Relaxed structures: HfSTe

In HfSTe, every Hf atom was replaced by Ti or Sn. Each began in the structure of HfSTe, and the atoms and the lattice relaxed within its symmetry.

HfSTe (P3m1), relaxed in r2SCAN+D3(BJ) (VASP):
{"group": "P3m1", "cell": {"a": 3.791, "c": 19.082}, "sites": [["Hf", "1c", "2/3", "1/3", 0.0168], ["Hf", "1c", "2/3", "1/3", 0.3504], ["Hf", "1c", "2/3", "1/3", 0.643], ["S", "1a", 0, 0, 0.0842], ["S", "1a", 0, 0, 0.4175], ["S", "1b", "1/3", "2/3", 0.5758], ["Te", "1a", 0, 0, 0.7409], ["Te", "1b", "1/3", "2/3", 0.2525], ["Te", "1b", "1/3", "2/3", 0.919]]}

HfSTe (P3m1), relaxed in rev-vdW-DF2 (VASP):
{"group": "P3m1", "cell": {"a": 3.766, "c": 19.032}, "sites": [["Hf", "1c", "2/3", "1/3", 0.0169], ["Hf", "1c", "2/3", "1/3", 0.3504], ["Hf", "1c", "2/3", "1/3", 0.6431], ["S", "1a", 0, 0, 0.086], ["S", "1a", 0, 0, 0.419], ["S", "1b", "1/3", "2/3", 0.5744], ["Te", "1a", 0, 0, 0.7433], ["Te", "1b", "1/3", "2/3", 0.2502], ["Te", "1b", "1/3", "2/3", 0.9168]]}

TiSTe (P3m1), relaxed in rev-vdW-DF2 (VASP):
{"group": "P3m1", "cell": {"a": 3.563, "c": 18.926}, "sites": [["S", "1a", 0, 0, 0.0883], ["S", "1a", 0, 0, 0.4179], ["S", "1b", "1/3", "2/3", 0.5709], ["Te", "1a", 0, 0, 0.7364], ["Te", "1b", "1/3", "2/3", 0.2525], ["Te", "1b", "1/3", "2/3", 0.9225], ["Ti", "1c", "2/3", "1/3", 0.0225], ["Ti", "1c", "2/3", "1/3", 0.3527], ["Ti", "1c", "2/3", "1/3", 0.6362]]}

SnSTe (P3m1), relaxed in r2SCAN+D3(BJ) (VASP) (doubtful):
{"group": "P3m1", "cell": {"a": 3.881, "c": 18.982}, "sites": [["S", "1a", 0, 0, 0.0893], ["S", "1a", 0, 0, 0.4234], ["S", "1b", "1/3", "2/3", 0.5692], ["Sn", "1c", "2/3", "1/3", 0.0147], ["Sn", "1c", "2/3", "1/3", 0.3493], ["Sn", "1c", "2/3", "1/3", 0.643], ["Te", "1a", 0, 0, 0.7397], ["Te", "1b", "1/3", "2/3", 0.2528], ["Te", "1b", "1/3", "2/3", 0.9187]]}

SnSTe (P3m1), relaxed in rev-vdW-DF2 (VASP):
{"group": "P3m1", "cell": {"a": 3.877, "c": 18.705}, "sites": [["S", "1a", 0, 0, 0.0925], ["S", "1a", 0, 0, 0.4276], ["S", "1b", "1/3", "2/3", 0.566], ["Sn", "1c", "2/3", "1/3", 0.0147], ["Sn", "1c", "2/3", "1/3", 0.3507], ["Sn", "1c", "2/3", "1/3", 0.6427], ["Te", "1a", 0, 0, 0.7466], ["Te", "1b", "1/3", "2/3", 0.2479], ["Te", "1b", "1/3", "2/3", 0.9112]]}

TiSTe (P3m1), held on the lattice of HfSTe, relaxed in r2SCAN+D3(BJ) (VASP):
{"group": "P3m1", "cell": {"a": 3.791, "c": 19.076}, "sites": [["S", "1a", 0, 0, 0.0802], ["S", "1a", 0, 0, 0.4116], ["S", "1b", "1/3", "2/3", 0.5784], ["Te", "1a", 0, 0, 0.731], ["Te", "1b", "1/3", "2/3", 0.2591], ["Te", "1b", "1/3", "2/3", 0.9275], ["Ti", "1c", "2/3", "1/3", 0.0222], ["Ti", "1c", "2/3", "1/3", 0.3538], ["Ti", "1c", "2/3", "1/3", 0.6362]]}

TiSTe (P3m1), held on the lattice of HfSTe, relaxed in rev-vdW-DF2 (VASP):
{"group": "P3m1", "cell": {"a": 3.766, "c": 19.032}, "sites": [["S", "1a", 0, 0, 0.0813], ["S", "1a", 0, 0, 0.4119], ["S", "1b", "1/3", "2/3", 0.5782], ["Te", "1a", 0, 0, 0.7335], ["Te", "1b", "1/3", "2/3", 0.2567], ["Te", "1b", "1/3", "2/3", 0.9258], ["Ti", "1c", "2/3", "1/3", 0.0225], ["Ti", "1c", "2/3", "1/3", 0.3534], ["Ti", "1c", "2/3", "1/3", 0.6367]]}
